Magnetic moments of KBa4Fe10As10 (I4/m)

The starting structure is Materials Project mp-1223626.

Method
VASP relaxed the atoms and the lattice in PBE, with PBE PAW potentials (K_sv, Fe_pv, As, Ba_sv_GW), a 520 eV cutoff, Gaussian smearing of 0.1 eV and 4×4×4 k-points along the computed cell's own vectors. The spins are collinear and spin–orbit coupling is left out, so no moment has an orbital part. An atom's moment is the part within a sphere round it, so the atoms' moments needn't add up to the cell's. In a test, such moments on V to Ni lay typically 0.2 to 0.4 μB from measured ordered moments. In a test, a search of spin orders like the one below ended with antiparallel spins for three in four known antiferromagnets, and with parallel ones for seven in eight ferromagnets.

Computing times, on virtual CPUs of a shared Intel Xeon server
Method | k-points | Work | Runs | Total CPU time
PBE (VASP) | 4×4×4 | 1 cell of 25 atoms, relaxed | 12 | 59 h
A total includes any relaxation, mostly from another method's geometry, and further runs for band edges, spin states, other properties or references, whose cells and meshes can differ.

The PBE formation energy is against the pure elements, each relaxed by the same method, and has no fitted corrections. In a test on known compounds, such values lay typically 0.05 eV per atom from measured enthalpies, and over 0.18 in one case of ten. It doesn't show whether the crystal is stable against other compounds.

Structure
The crystal is tetragonal (I4/m). Its 25-atom cell in JSON:
{"lattice_angstrom": [[-4.4302, 4.4302, 6.4388], [4.4302, -4.4302, 6.4388], [4.4302, 4.4302, -6.4388]], "species": ["K", "Fe", "Fe", "Fe", "Fe", "Fe", "Fe", "Fe", "Fe", "Fe", "Fe", "As", "As", "As", "As", "As", "As", "As", "As", "As", "As", "Ba", "Ba", "Ba", "Ba"], "fractional": [[0.0, 0.0, 0.0], [0.9499, 0.6502, 0.1], [0.3498, 0.4499, 0.2997], [0.75, 0.25, 0.5], [0.1501, 0.0501, 0.7003], [0.5501, 0.8499, 0.9], [0.6502, 0.5501, 0.7003], [0.0501, 0.3498, 0.9], [0.4499, 0.1501, 0.1], [0.8499, 0.9499, 0.2997], [0.25, 0.75, 0.5], [0.9484, 0.5475, 0.7991], [0.3491, 0.3491, 0.0], [0.7484, 0.1493, 0.2009], [0.1493, 0.9484, 0.4009], [0.5475, 0.7484, 0.5991], [0.6509, 0.6509, 0.0], [0.0516, 0.4525, 0.2009], [0.4525, 0.2516, 0.4009], [0.8507, 0.0516, 0.5991], [0.2516, 0.8507, 0.7991], [0.3926, 0.8024, 0.195], [0.8024, 0.6074, 0.4097], [0.1976, 0.3926, 0.5903], [0.6074, 0.1976, 0.805]]}

Spin moments in μB, in the same order of atoms:
PBE: 0.00 1.61 1.61 1.48 1.61 1.61 −1.61 −1.61 −1.61 −1.61 −1.48 0.00 0.00 0.00 0.00 0.00 0.00 0.00 0.00 0.00 0.00 0.00 0.00 0.00 0.00

Results
Net spin moment of the 25-atom cell: PBE gives 0.00 μB
Formation energy: PBE gives −0.511 eV/atom
Volume: PBE gives 20.22 Å³ per atom

In PBE the state given has antiparallel spins that cancel, and no gap or one of under 0.1 eV. Its spins started with sizes of 3 μB on Fe. The crystal was first relaxed from a start with parallel spins, and two other patterns of signs were then tried at that geometry. The lower lay 10 meV per atom of Fe below the first state, so it was relaxed in its turn and is the one given. The first had no atom with a moment of 0.1 μB or more, with a net moment of 0.00 μB for this cell. So small a difference leaves the true order open. The relaxation kept the symmetry of the atoms and their starting spins. Any distortions of under 0.02 Å were then averaged out.